Relaxed structures: Sc2InAlN4

Hydrostatic pressure was applied to Sc2InAlN4. The atoms and the lattice relaxed at each pressure.

Sc2InAlN4 (Pmmm), relaxed in PBEsol (Quantum ESPRESSO):
{"group": "Pmmm", "cell": {"a": 3.101, "b": 4.463, "c": 6.273}, "sites": [["Al", "1h", 0.5, 0.5, 0.5], ["In", "1f", 0.5, 0.5, 0], ["N", "1b", 0.5, 0, 0], ["N", "1d", 0.5, 0, 0.5], ["N", "2r", 0, 0.5, 0.2792], ["Sc", "2q", 0, 0, 0.2575]]}

Sc2InAlN4 (Pmmm), at 5 GPa, relaxed in PBEsol (Quantum ESPRESSO):
{"group": "Pmmm", "cell": {"a": 3.078, "b": 4.426, "c": 6.228}, "sites": [["Al", "1h", 0.5, 0.5, 0.5], ["In", "1f", 0.5, 0.5, 0], ["N", "1b", 0.5, 0, 0], ["N", "1d", 0.5, 0, 0.5], ["N", "2r", 0, 0.5, 0.2792], ["Sc", "2q", 0, 0, 0.2572]]}

Sc2InAlN4 (Pmmm), at 5 GPa, relaxed in LDA (CP2K):
{"group": "Pmmm", "cell": {"a": 3.056, "b": 4.399, "c": 6.191}, "sites": [["Al", "1h", 0.5, 0.5, 0.5], ["In", "1f", 0.5, 0.5, 0], ["N", "1b", 0.5, 0, 0], ["N", "1d", 0.5, 0, 0.5], ["N", "2r", 0, 0.5, 0.2808], ["Sc", "2q", 0, 0, 0.2575]]}

Sc2InAlN4 (Pmmm), at 10 GPa, relaxed in PBEsol (Quantum ESPRESSO):
{"group": "Pmmm", "cell": {"a": 3.058, "b": 4.393, "c": 6.187}, "sites": [["Al", "1h", 0.5, 0.5, 0.5], ["In", "1f", 0.5, 0.5, 0], ["N", "1b", 0.5, 0, 0], ["N", "1d", 0.5, 0, 0.5], ["N", "2r", 0, 0.5, 0.2793], ["Sc", "2q", 0, 0, 0.257]]}

Sc2InAlN4 (Pmmm), at 10 GPa, relaxed in LDA (CP2K):
{"group": "Pmmm", "cell": {"a": 3.036, "b": 4.368, "c": 6.152}, "sites": [["Al", "1h", 0.5, 0.5, 0.5], ["In", "1f", 0.5, 0.5, 0], ["N", "1b", 0.5, 0, 0], ["N", "1d", 0.5, 0, 0.5], ["N", "2r", 0, 0.5, 0.2809], ["Sc", "2q", 0, 0, 0.2573]]}

Sc2InAlN4 (Pmmm), at 15 GPa, relaxed in PBEsol (Quantum ESPRESSO):
{"group": "Pmmm", "cell": {"a": 3.039, "b": 4.363, "c": 6.15}, "sites": [["Al", "1h", 0.5, 0.5, 0.5], ["In", "1f", 0.5, 0.5, 0], ["N", "1b", 0.5, 0, 0], ["N", "1d", 0.5, 0, 0.5], ["N", "2r", 0, 0.5, 0.2793], ["Sc", "2q", 0, 0, 0.2568]]}

Sc2InAlN4 (Pmmm), at 15 GPa, relaxed in LDA (CP2K):
{"group": "Pmmm", "cell": {"a": 3.018, "b": 4.34, "c": 6.117}, "sites": [["Al", "1h", 0.5, 0.5, 0.5], ["In", "1f", 0.5, 0.5, 0], ["N", "1b", 0.5, 0, 0], ["N", "1d", 0.5, 0, 0.5], ["N", "2r", 0, 0.5, 0.281], ["Sc", "2q", 0, 0, 0.2571]]}

Sc2InAlN4 (Pmmm), at 20 GPa, relaxed in PBEsol (Quantum ESPRESSO):
{"group": "Pmmm", "cell": {"a": 3.021, "b": 4.336, "c": 6.115}, "sites": [["Al", "1h", 0.5, 0.5, 0.5], ["In", "1f", 0.5, 0.5, 0], ["N", "1b", 0.5, 0, 0], ["N", "1d", 0.5, 0, 0.5], ["N", "2r", 0, 0.5, 0.2794], ["Sc", "2q", 0, 0, 0.2566]]}

Sc2InAlN4 (Pmmm), at 20 GPa, relaxed in LDA (CP2K):
{"group": "Pmmm", "cell": {"a": 3.001, "b": 4.314, "c": 6.084}, "sites": [["Al", "1h", 0.5, 0.5, 0.5], ["In", "1f", 0.5, 0.5, 0], ["N", "1b", 0.5, 0, 0], ["N", "1d", 0.5, 0, 0.5], ["N", "2r", 0, 0.5, 0.2811], ["Sc", "2q", 0, 0, 0.257]]}
